Relaxed structures: ZrSn3S8

In ZrSn3S8, one S atom in 16 (next to 3 Sn) was replaced by P or Se. All runs used one cell of 24 atoms, in which the atoms and the lattice relaxed.

P substituting for S (next to 3 Sn) in ZrSn3S8 (R-3m), 1 in 16, spin-polarized, relaxed in r2SCAN (VASP):
{"group": "R3m", "cell": {"a": 7.458, "c": 36.054}, "sites": [["P", "3a", 0, 0, 0.6286], ["S", "3a", 0, 0, 0.1268], ["S", "3a", 0, 0, 0.3728], ["S", "3a", 0, 0, 0.873], ["S", "9b", 0.0088, 0.5044, 0.3747], ["S", "9b", 0.01, 0.505, 0.8743], ["S", "9b", 0.1705, 0.3411, 0.9584], ["S", "9b", 0.1712, 0.3424, 0.459], ["Sn", "9b", 0.0001, 0.5, 0.5], ["Sn", "9b", 0.0042, 0.5021, 0.9996], ["Zr", "3a", 0, 0, 0.2511], ["Zr", "3a", 0, 0, 0.7499]]}

Se substituting for S (next to 3 Sn) in ZrSn3S8 (R-3m), 1 in 16, relaxed in r2SCAN (VASP):
{"group": "R3m", "cell": {"a": 7.423, "c": 36.268}, "sites": [["S", "3a", 0, 0, 0.1271], ["S", "3a", 0, 0, 0.3734], ["S", "3a", 0, 0, 0.8729], ["S", "9b", 0.0084, 0.5042, 0.3745], ["S", "9b", 0.0091, 0.5045, 0.8743], ["S", "9b", 0.1708, 0.3415, 0.4592], ["S", "9b", 0.171, 0.342, 0.9593], ["Se", "3a", 0, 0, 0.6231], ["Sn", "9b", 0.0019, 0.5009, 0.0003], ["Sn", "9b", 0.1667, 0.3334, 0.8334], ["Zr", "3a", 0, 0, 0.2504], ["Zr", "3a", 0, 0, 0.7501]]}
